Relaxed structures: BiIn2GaO6

In BiIn2GaO6, every Bi atom was replaced by Al, Y or Lu. Each began in the structure of BiIn2GaO6, and the atoms and the lattice relaxed within its symmetry.

YIn2GaO6 (R3), held on the lattice of BiIn2GaO6, relaxed in PBE:
{"group": "R3", "cell": {"a": 5.574, "c": 14.6}, "sites": [["Ga", "3a", 0, 0, 0.6465], ["In", "3a", 0, 0, 0.141], ["In", "3a", 0, 0, 0.3562], ["O", "9b", 0.0082, 0.7149, 0.7456], ["O", "9b", 0.0093, 0.3837, 0.9185], ["Y", "3a", 0, 0, 0.8641]]}
